Crystal record: WReTe4 (R3m)

This crystal was derived from WMoS4 (R3m; itself made from MoS2 by substitution) by replacing S by Te, then replacing Mo by Re.

r2SCAN+rVV10: meta-GGA DFT (our DFT code), gave the structure
rVV10: plane-wave DFT (our DFT code), relaxed for itself
LDA: plane-wave DFT (VASP), relaxed for itself

Computing times, on virtual CPUs of a shared AMD EPYC server
Method | k-points | One run
r2SCAN+rVV10 (our DFT code) | 12×12×12 | 2.6 min on 2 CPUs
r2SCAN+rVV10 (VASP) | 12×12×12 | not given
rVV10 (our DFT code) | 12×12×12 | 3.2 min on 1 CPU
LDA (VASP) | 12×12×12 | not given
TM (VASP) | 12×12×12 | not given
r2SCAN (our DFT code) | 12×12×12 | 2.6 min on 1 CPU
One run is the wall time to compute the 6-atom cell from scratch, at fixed geometry with those k-points, plus any analysis of its bands, orbitals and charges, which differs between methods.

A machine-learned potential finds that this structure, once disturbed, distorts and gains at least 61 meV per atom. The density of states is a broadened average over interpolated bands, and can be 20% or more from the value at the Fermi level itself.

data_WReTe4
_symmetry_space_group_name_H-M 'R3m'
_symmetry_Int_Tables_number 160
_cell_length_a 3.622
_cell_length_b 3.622
_cell_length_c 41.444
_cell_angle_alpha 90
_cell_angle_beta 90
_cell_angle_gamma 120
loop_
_atom_site_label
_atom_site_fract_x
_atom_site_fract_y
_atom_site_fract_z
Te1 0 0 0.7066
Te2 0 0 0.6262
Te3 0 0 0.2093
Te4 0 0 0.1241
Re1 0 0 0.9997
W1 0 0 0.5

In r2SCAN+rVV10 it is unstable against its elements.

Property | Method and value
Formation energy (eV/atom) | r2SCAN+rVV10 gives 0.061, rVV10 gives 0.158, LDA gives 0.066
Volume per atom (Å³) | r2SCAN+rVV10 gives 26.15, rVV10 gives 27.05, LDA gives 24.60
Density of states at E_F (states/eV per atom) | r2SCAN+rVV10 gives 0.46, rVV10 gives 0.58, LDA gives 0.64

It has no band gap in r2SCAN+rVV10, and the states at the Fermi level are mainly Re d.